Relaxed structures: Cu2InMnSe4

In Cu2InMnSe4, every In atom was replaced by Ga, Y or Bi. Each began in the structure of Cu2InMnSe4, and the atoms and the lattice relaxed within its symmetry.

Cu2GaMnSe4 (I-42m), spin-polarized, relaxed in PBEsol (GPAW):
{"group": "I-42m", "cell": {"a": 5.58, "c": 11.039}, "sites": [["Cu", "4d", 0, 0.5, 0.25], ["Ga", "2b", 0, 0, 0.5], ["Mn", "2a", 0, 0, 0], ["Se", "8i", 0.2494, 0.2494, 0.8702]]}

Cu2YMnSe4 (I-42m), spin-polarized, relaxed in r2SCAN (VASP):
{"group": "I-42m", "cell": {"a": 5.978, "c": 10.914}, "sites": [["Cu", "4d", 0, 0.5, 0.25], ["Mn", "2a", 0, 0, 0], ["Se", "8i", 0.2306, 0.2306, 0.8597], ["Y", "2b", 0, 0, 0.5]]}

Cu2BiMnSe4 (I-42m), spin-polarized, relaxed in r2SCAN (VASP):
{"group": "I-42m", "cell": {"a": 5.856, "c": 11.538}, "sites": [["Bi", "2b", 0, 0, 0.5], ["Cu", "4d", 0, 0.5, 0.25], ["Mn", "2a", 0, 0, 0], ["Se", "8i", 0.2271, 0.2271, 0.858]]}

Cu2BiMnSe4 (I-42m), held on the lattice of Cu2InMnSe4, spin-polarized, relaxed in PBEsol (GPAW):
{"group": "I-42m", "cell": {"a": 5.663, "c": 11.264}, "sites": [["Bi", "2b", 0, 0, 0.5], ["Cu", "4d", 0, 0.5, 0.25], ["Mn", "2a", 0, 0, 0], ["Se", "8i", 0.2194, 0.2194, 0.8583]]}

Cu2BiMnSe4 (I-42m), held on the lattice of Cu2InMnSe4, spin-polarized, relaxed in r2SCAN (VASP):
{"group": "I-42m", "cell": {"a": 5.73, "c": 11.402}, "sites": [["Bi", "2b", 0, 0, 0.5], ["Cu", "4d", 0, 0.5, 0.25], ["Mn", "2a", 0, 0, 0], ["Se", "8i", 0.2253, 0.2253, 0.8575]]}
